Relaxed structures: ZrSnS4

One point defect at a time was put into ZrSnS4: Sn-on-Zr antisite; S-on-Sn antisite. The perfect cell has 24 atoms. Its lattice was held, and the atoms relaxed.

ZrSnS4 (Pc), relaxed in r2SCAN (VASP):
{"group": "Pc", "cell": {"a": 6.152, "b": 6.556, "c": 6.392, "beta": 98.31}, "sites": [["S", "2a", 0.0878, 0.1463, 0.2902], ["S", "2a", 0.4464, 0.4836, 0.5403], ["S", "2a", 0.5648, 0.0531, 0.992], ["S", "2a", 0.9108, 0.3612, 0.6958], ["Sn", "2a", 0.2745, 0.1711, 0.6729], ["Zr", "2a", 0.7156, 0.3133, 0.3088]]}

A neutral Sn-on-Zr antisite in ZrSnS4 (Pc), 24-atom cell, relaxed in r2SCAN (VASP):
24
Lattice="5.1675 0 6.3747 -6.1514 6.5559 -0.0587 -6.1514 -6.5559 -0.0587" pbc="T T T"
S -3.458 -3.182 0.221
S -3.488 3.373 0.302
Sn -4.62 -1.094 0.977
Sn -4.671 5.455 1.049
S -6.93 4.229 1.19
S -6.838 -2.36 1.323
S -5.917 0.982 1.69
S 0.28 1.023 1.796
Zr -8.193 2.072 1.882
Zr -2.104 1.984 1.973
S -9.336 -0.345 3.013
S -3.198 -0.29 2.994
S -3.863 -3.31 3.417
S -3.934 3.147 3.399
Sn -5.139 1.062 4.135
Sn 1.04 1.182 4.23
S -1.19 -4.252 4.397
S -1.253 2.319 4.414
S -6.383 -1.033 4.913
S -0.2 -0.999 4.9
Zr -2.552 4.503 5.082
Sn -2.496 -2.062 5.327
S -3.694 0.352 6.224
S 2.513 0.355 6.242

A neutral Sn-on-Zr antisite in ZrSnS4 (Pc), 24-atom cell, relaxed in PBEsol (GPAW):
24
Lattice="5.0992 0 6.3357 -6.0422 6.4757 -0.0808 -6.0422 -6.4757 -0.0808" pbc="T T T"
S -3.404 -3.206 0.169
S -3.44 3.289 0.255
Sn -4.531 -1.129 0.991
Sn -4.612 5.352 1.086
S -6.88 4.187 1.164
S -6.769 -2.318 1.303
S -5.757 1.013 1.622
S 0.34 1.074 1.784
Zr -8.061 2.001 1.826
Zr -2.044 1.947 1.921
S -9.111 -0.326 2.959
S -3.077 -0.287 2.97
S -3.793 -3.228 3.334
S -3.86 3.15 3.311
Sn -5.044 1.066 4.098
S -1.206 -4.199 4.349
Sn 1.026 1.214 4.27
S -1.289 2.266 4.387
S -6.214 -1.08 4.844
S -0.108 -1.035 4.836
Zr -2.502 4.475 5.005
Sn -2.456 -1.964 5.235
S 2.556 0.338 6.209
S -3.588 0.351 6.162

A neutral S-on-Sn antisite in ZrSnS4 (Pc), 24-atom cell, relaxed in r2SCAN (VASP):
24
Lattice="5.1675 0 6.3747 -6.1514 6.5559 -0.0587 -6.1514 -6.5559 -0.0587" pbc="T T T"
S -2.588 0.255 0.004
S -3.485 3.266 0.146
S -3.429 -3.157 0.239
Sn -4.706 -1.098 0.946
S -6.931 -2.434 1.17
S -6.826 4.131 1.235
Sn -4.475 5.275 1.194
S -5.867 0.97 1.806
S 0.313 0.978 1.932
Zr -8.224 1.998 1.872
Zr -2.106 1.972 1.861
S -9.188 -0.337 2.998
S -3.221 -0.425 3.102
S -4.118 -3.321 3.271
S -3.755 3.105 3.516
S 0.825 1.577 3.865
Sn -5.097 1.072 4.226
S -1.15 2.355 4.206
S -1.273 -4.245 4.377
S -0.336 -0.94 4.976
Zr -2.483 -2.122 5.1
S -6.431 -0.87 5.173
Zr -2.627 4.759 5.248
S -3.614 0.347 6.253

A neutral S-on-Sn antisite in ZrSnS4 (Pc), 24-atom cell, relaxed in PBEsol (GPAW):
24
Lattice="5.0992 0 6.3357 -6.0422 6.4757 -0.0808 -6.0422 -6.4757 -0.0808" pbc="T T T"
S -2.494 0.232 -0.026
S -3.428 3.174 0.077
S -3.389 -3.177 0.181
Sn -4.625 -1.099 0.934
S -6.864 -2.374 1.123
S -6.759 4.076 1.216
Sn -4.401 5.161 1.229
S -5.726 1.013 1.765
Zr -2.058 1.911 1.806
Zr -8.096 1.958 1.822
S 0.352 0.996 1.951
S -3.104 -0.392 3.045
S -8.999 -0.297 2.979
S -4.024 -3.219 3.223
S -3.684 3.11 3.409
S 0.843 1.554 3.94
Sn -5.008 1.097 4.216
S -1.21 2.339 4.167
S -1.283 -4.201 4.351
S -0.261 -0.913 4.886
Zr -2.45 -2.048 5.009
S -6.254 -0.913 5.113
Zr -2.529 4.641 5.158
S -3.473 0.322 6.179
